Relaxed structures: TaW4S8Se2

In TaW4S8Se2, one Se atom in 4 (site 2 of 2) was replaced by P or As. All runs used one cell of 30 atoms, in which the atoms and the lattice relaxed.

TaW4S8Se2 (P1), relaxed in r2SCAN+D3(BJ):
30
Lattice="-6.2673 1.6178 -0.0815 -0.001 6.4675 0.0014 -2.0187 -1.6196 -13.8685" pbc="T T T"
Se -6.356 -0.001 -12.317
Se -6.356 3.233 -12.316
Se -3.364 1.615 -11.744
Se -3.365 4.848 -11.743
W -7.851 1.616 -11.095
W -7.851 4.85 -11.095
S -6.061 1.616 -9.496
S -6.062 4.85 -9.495
S -2.853 -0.002 -8.976
S -2.853 3.232 -8.975
W -7.463 3.233 -8.382
W -7.464 6.467 -8.381
S -5.675 3.234 -6.787
S -5.676 6.468 -6.787
S -2.463 1.616 -6.268
S -2.464 4.849 -6.267
W -7.073 1.617 -5.67
W -7.074 4.85 -5.67
S -5.261 1.617 -4.074
S -5.261 4.851 -4.073
S -2.085 -0.001 -3.542
S -2.085 3.232 -3.542
Ta -6.671 3.234 -2.914
Ta -6.671 6.468 -2.913
S -4.873 3.234 -1.228
S -4.873 6.468 -1.227
S -1.639 1.616 -0.704
S -1.639 4.85 -0.704
W -6.259 1.617 -0.096
W -6.259 4.851 -0.095

TaW4S8Se2 (P1), relaxed in rVV10:
30
Lattice="-6.315 1.6411 -0.0938 -0.0007 6.5618 0.0015 -2.0588 -1.6435 -14.0701" pbc="T T T"
Se -6.408 -0.001 -12.513
Se -6.408 3.28 -12.512
Se -3.429 1.638 -11.914
Se -3.429 4.919 -11.913
W -7.929 1.639 -11.265
W -7.929 4.92 -11.264
S -6.111 1.639 -9.643
S -6.112 4.92 -9.642
S -2.903 -0.002 -9.102
S -2.903 3.279 -9.102
W -7.535 3.28 -8.512
W -7.535 6.561 -8.511
S -5.717 3.281 -6.896
S -5.717 6.561 -6.895
S -2.506 1.639 -6.355
S -2.507 4.92 -6.354
W -7.137 1.64 -5.762
W -7.138 4.921 -5.762
S -5.295 1.64 -4.144
S -5.296 4.921 -4.143
S -2.119 -0.001 -3.591
S -2.119 3.28 -3.59
Ta -6.727 3.281 -2.967
Ta -6.727 6.562 -2.967
S -4.898 3.281 -1.263
S -4.899 6.562 -1.262
S -1.667 1.64 -0.718
S -1.667 4.921 -0.717
W -6.308 1.641 -0.115
W -6.308 4.922 -0.115

P substituting for Se (site 2 of 2) in TaW4S8Se2 (P1), 1 in 4, relaxed in r2SCAN+D3(BJ):
30
Lattice="-6.1732 1.6107 -0.0805 0.0057 6.4647 0.0009 -1.9877 -1.6199 -13.8803" pbc="T T T"
W -1.999 1.611 -13.847
Se -6.233 0.002 -12.337
Se -6.195 3.21 -12.317
P -3.183 1.618 -11.778
Se -3.334 4.845 -11.762
W -7.741 1.618 -11.118
W -7.728 4.83 -11.122
S -5.948 1.609 -9.506
S -5.949 4.837 -9.497
S -2.83 0.001 -8.996
S -2.824 3.229 -9.001
W -7.349 3.223 -8.386
W -7.345 6.458 -8.387
S -5.57 3.226 -6.784
S -5.568 6.456 -6.783
S -2.45 1.617 -6.277
S -2.446 4.847 -6.278
W -6.972 1.61 -5.672
W -0.796 3.23 -5.587
S -5.156 1.609 -4.076
S -5.171 4.841 -4.055
S -2.094 6.464 -3.554
S -2.075 3.233 -3.538
Ta -0.409 1.591 -2.832
Ta -0.404 4.871 -2.831
S -4.792 3.227 -1.222
S -4.787 6.456 -1.219
S -1.645 1.625 -0.71
S -1.641 4.841 -0.709
W -6.174 1.611 -0.101

P substituting for Se (site 2 of 2) in TaW4S8Se2 (P1), 1 in 4, relaxed in rVV10:
30
Lattice="-6.2323 1.6348 -0.0888 0.0051 6.5593 0.0012 -2.0227 -1.6441 -14.0817" pbc="T T T"
W -2.035 1.634 -14.056
Se -6.292 0.002 -12.523
Se -6.253 3.256 -12.509
P -3.233 1.641 -11.953
Se -3.395 4.916 -11.93
W -7.829 1.645 -11.283
W -7.817 4.899 -11.288
S -6.007 1.633 -9.649
S -6.008 4.908 -9.639
S -2.878 0.001 -9.123
S -2.872 3.276 -9.128
W -7.431 3.27 -8.511
W -7.426 6.553 -8.513
S -5.622 3.273 -6.889
S -5.621 6.551 -6.888
S -2.492 1.641 -6.364
S -2.488 4.918 -6.365
W -0.814 -0.001 -5.671
W -0.811 3.277 -5.666
S -5.202 1.633 -4.14
S -5.214 4.912 -4.123
S -2.11 3.28 -3.588
S -2.125 6.558 -3.601
Ta -0.416 1.62 -2.873
Ta -0.411 4.937 -2.872
S -4.829 3.273 -1.252
S -4.824 6.553 -1.248
S -1.673 1.647 -0.723
S -1.668 4.913 -0.721
W -6.234 1.635 -0.113

P substituting for Se (site 2 of 2) in TaW4S8Se2 (P1), 1 in 4, relaxed in HSE06+D3(BJ):
30
Lattice="-5.9136 1.5866 -0.0972 0.0051 6.3667 0.0008 -1.9443 -1.595 -13.6675" pbc="T T T"
W -1.949 1.587 -13.62
Se -5.935 0.01 -12.16
Se -5.901 3.154 -12.137
P -3.174 1.595 -11.591
Se -3.291 4.771 -11.582
W -7.458 1.595 -10.966
W -7.438 4.757 -10.974
S -5.662 1.584 -9.389
S -5.664 4.766 -9.375
S -2.806 0.001 -8.858
S -2.798 3.179 -8.866
W -7.066 3.174 -8.28
W -7.064 6.361 -8.28
S -5.292 3.178 -6.704
S -5.291 6.358 -6.702
S -2.431 1.593 -6.182
S -2.429 4.773 -6.181
W -0.783 -0.001 -5.508
W -0.78 3.182 -5.503
S -4.876 1.585 -4.039
S -4.9 4.768 -4.014
S -2.059 3.185 -3.478
S -2.087 6.365 -3.496
Ta -0.399 1.558 -2.791
Ta -0.392 4.806 -2.787
S -4.526 3.184 -1.221
S -4.519 6.354 -1.217
S -1.635 1.605 -0.69
S -1.631 4.763 -0.689
W -5.906 1.587 -0.115

As substituting for Se (site 2 of 2) in TaW4S8Se2 (P1), 1 in 4, relaxed in r2SCAN+D3(BJ):
30
Lattice="-6.1996 1.619 -0.0862 -0.0009 6.4727 0.002 -2.0069 -1.6222 -13.8905" pbc="T T T"
W -2.017 1.613 -13.873
Se -6.278 0.006 -12.351
Se -6.272 3.225 -12.33
As -3.363 1.617 -11.758
Se -3.353 4.849 -11.768
W -7.78 1.616 -11.123
W -7.772 4.852 -11.125
S -5.985 1.618 -9.518
S -5.986 4.851 -9.51
S -2.836 -0.003 -8.995
S -2.833 3.234 -8.998
W -7.383 3.234 -8.397
W -7.38 6.472 -8.396
S -5.601 3.237 -6.798
S -5.6 6.471 -6.794
S -2.451 1.618 -6.28
S -2.451 4.852 -6.279
W -6.998 1.618 -5.683
W -6.998 4.853 -5.678
S -5.179 1.618 -4.089
S -5.198 4.854 -4.068
S -2.096 6.471 -3.556
S -2.073 3.236 -3.542
Ta -6.605 3.212 -2.925
Ta -6.604 6.496 -2.922
S -4.816 3.239 -1.232
S -4.815 6.471 -1.23
S -1.642 1.624 -0.714
S -1.642 4.847 -0.712
W -6.197 1.619 -0.111

As substituting for Se (site 2 of 2) in TaW4S8Se2 (P1), 1 in 4, relaxed in rVV10:
30
Lattice="-6.2615 1.6442 -0.0954 -0.0024 6.5678 0.0025 -2.0446 -1.6465 -14.0894" pbc="T T T"
W -2.054 1.636 -14.086
Se -6.341 0.008 -12.537
Se -6.339 3.275 -12.523
As -3.431 1.64 -11.93
Se -3.419 4.92 -11.933
W -7.873 1.642 -11.287
W -7.866 4.923 -11.289
S -6.048 1.644 -9.66
S -6.05 4.923 -9.652
S -2.886 -0.004 -9.119
S -2.884 3.281 -9.122
W -7.469 3.282 -8.523
W -7.466 6.568 -8.521
S -5.656 3.286 -6.903
S -5.656 6.568 -6.899
S -2.494 1.641 -6.366
S -2.495 4.923 -6.364
W -7.075 1.643 -5.77
W -7.076 4.926 -5.765
S -5.231 1.643 -4.152
S -5.242 4.927 -4.138
S -2.111 3.283 -3.592
S -2.126 6.566 -3.6
Ta -6.674 3.27 -2.974
Ta -6.674 6.583 -2.972
S -4.853 3.284 -1.264
S -4.854 6.572 -1.261
S -1.669 1.645 -0.726
S -1.67 4.921 -0.723
W -6.258 1.644 -0.122

As substituting for Se (site 2 of 2) in TaW4S8Se2 (P1), 1 in 4, relaxed in HSE06+D3(BJ):
30
Lattice="-5.9329 1.5941 -0.0995 -0.0002 6.3757 0.0016 -1.9534 -1.5972 -13.6806" pbc="T T T"
W -1.955 1.59 -13.649
Se -5.966 0.013 -12.174
Se -5.959 3.169 -12.147
As -3.325 1.596 -11.579
Se -3.303 4.775 -11.596
W -7.483 1.59 -10.97
W -7.466 4.781 -10.975
S -5.686 1.592 -9.398
S -5.687 4.78 -9.385
S -2.807 -0.003 -8.858
S -2.801 3.187 -8.865
W -7.087 3.184 -8.29
W -7.085 6.375 -8.286
S -5.311 3.188 -6.714
S -5.31 6.374 -6.71
S -2.428 1.594 -6.187
S -2.429 4.779 -6.183
W -6.712 1.593 -5.614
W -6.712 4.781 -5.609
S -4.888 1.594 -4.05
S -4.918 4.781 -4.022
S -2.053 3.189 -3.482
S -2.089 6.373 -3.501
Ta -6.327 3.151 -2.899
Ta -6.323 6.411 -2.893
S -4.542 3.195 -1.228
S -4.538 6.368 -1.226
S -1.63 1.606 -0.696
S -1.632 4.77 -0.695
W -5.921 1.594 -0.125
